Relaxed structures: Zr3O

Biaxial strain was applied to Zr3O in the (0001) plane. Positive strain is tensile. The atoms and the rest of the lattice relaxed, so that the only stress is the imposed one.

Zr3O (P6322), relaxed in r2SCAN (VASP):
{"group": "P6_322", "cell": {"a": 5.652, "c": 5.197}, "sites": [["O", "2c", "1/3", "2/3", 0.25], ["Zr", "6g", 0, 0.3399, 0]]}

Zr3O (P6322), -1% biaxial strain in the (0001) plane, relaxed in r2SCAN (VASP):
{"group": "P6_322", "cell": {"a": 5.595, "c": 5.237}, "sites": [["O", "2c", "1/3", "2/3", 0.25], ["Zr", "6g", 0, 0.3391, 0]]}

Zr3O (P6322), -1% biaxial strain in the (0001) plane, relaxed in PBEsol (Quantum ESPRESSO):
{"group": "P6_322", "cell": {"a": 5.529, "c": 5.199}, "sites": [["O", "2c", "1/3", "2/3", 0.25], ["Zr", "6g", 0, 0.3386, 0]]}

Zr3O (P6322), -0.5% biaxial strain in the (0001) plane, relaxed in r2SCAN (VASP):
{"group": "P6_322", "cell": {"a": 5.624, "c": 5.217}, "sites": [["O", "2c", "1/3", "2/3", 0.25], ["Zr", "6g", 0, 0.3395, 0]]}

Zr3O (P6322), -0.5% biaxial strain in the (0001) plane, relaxed in PBEsol (Quantum ESPRESSO):
{"group": "P6_322", "cell": {"a": 5.557, "c": 5.177}, "sites": [["O", "2c", "1/3", "2/3", 0.25], ["Zr", "6g", 0, 0.339, 0]]}

Zr3O (P6322), +0.5% biaxial strain in the (0001) plane, relaxed in r2SCAN (VASP):
{"group": "P6_322", "cell": {"a": 5.68, "c": 5.179}, "sites": [["O", "2c", "1/3", "2/3", 0.25], ["Zr", "6g", 0, 0.3403, 0]]}

Zr3O (P6322), +0.5% biaxial strain in the (0001) plane, relaxed in PBEsol (Quantum ESPRESSO):
{"group": "P6_322", "cell": {"a": 5.612, "c": 5.136}, "sites": [["O", "2c", "1/3", "2/3", 0.25], ["Zr", "6g", 0, 0.3399, 0]]}

Zr3O (P6322), +1% biaxial strain in the (0001) plane, relaxed in r2SCAN (VASP):
{"group": "P6_322", "cell": {"a": 5.708, "c": 5.161}, "sites": [["O", "2c", "1/3", "2/3", 0.25], ["Zr", "6g", 0, 0.3407, 0]]}

Zr3O (P6322), +1% biaxial strain in the (0001) plane, relaxed in PBEsol (Quantum ESPRESSO):
{"group": "P6_322", "cell": {"a": 5.64, "c": 5.117}, "sites": [["O", "2c", "1/3", "2/3", 0.25], ["Zr", "6g", 0, 0.3403, 0]]}

Zr3O (P6322), +1% biaxial strain in the (0001) plane, other dimensions held, relaxed in r2SCAN (VASP):
{"group": "P6_322", "cell": {"a": 5.708, "c": 5.197}, "sites": [["O", "2c", "1/3", "2/3", 0.25], ["Zr", "6g", 0, 0.3409, 0]]}

Zr3O (P6322), +1% biaxial strain in the (0001) plane, other dimensions held, relaxed in PBEsol (Quantum ESPRESSO):
{"group": "P6_322", "cell": {"a": 5.64, "c": 5.156}, "sites": [["O", "2c", "1/3", "2/3", 0.25], ["Zr", "6g", 0, 0.3406, 0]]}
